Crystal record: Pd5Cu7 (C2/m)

The starting structure is a calculated one from the Alexandria database (agm003293198).

The DFT code relaxed the cell in r2SCAN, with the DFT code's soft PAW datasets, plane waves to 500 eV, Gaussian smearing of 0.1 eV. That geometry also served for the hybrid HSE06. A copy was also relaxed with PBEsol and the machine-learned potential PET-OMAD-S.

Computing times, on virtual CPUs of a shared AMD EPYC server
Method | k-points | One run
r2SCAN | 9×9×4 | 1.8 min on 2 CPUs
PBEsol | 9×9×4 | 93 s on 1 CPU
r2SCAN+D3(BJ) | 9×9×4 | 51 s on 2 CPUs
HSE06 | 9×9×4 | 69 s on 12 CPUs
PET-OMAD-S | n/a | under 1 s on 1 CPU
One run is the wall time to compute the 12-atom cell from scratch, at fixed geometry with those k-points, plus any analysis of its bands, orbitals and charges, which differs between methods.

HSE06 tends to make a metal's bands too wide and its moments too large, so a GGA is often nearer to measurement. The density of states is a broadened average over interpolated bands, and can be 20% or more from the value at the Fermi level itself.

Monoclinic, C2/m (No. 12), with a = 11.110 Å, b = 3.720 Å, c = 8.392 Å, β = 115.9°
Cu 2d (0, 1/2, 1/2), 4i (0.0839, 0, 0.756), 4i (0.6668, 0, 0.000), 4i (0.5796, 0, 0.248)
Pd 2a (0, 0, 0), 4i (0.1565, 0, 0.493), 4i (0.2545, 0, 0.244)

Property | Method and value
Formation energy (eV/atom) | r2SCAN gives −0.105, PBEsol gives −0.090, PET-OMAD-S gives −0.093
Bulk modulus (GPa) | PBEsol gives 182, PET-OMAD-S gives 169
Density of states within 0.4 eV of E_F (states/eV per atom) | r2SCAN gives 0.45, PBEsol gives 0.53, HSE06 gives 0.24
Shear modulus (GPa) | PBEsol gives 56, PET-OMAD-S gives 50

At 0 K, PBEsol finds no imaginary vibration at the zone centre.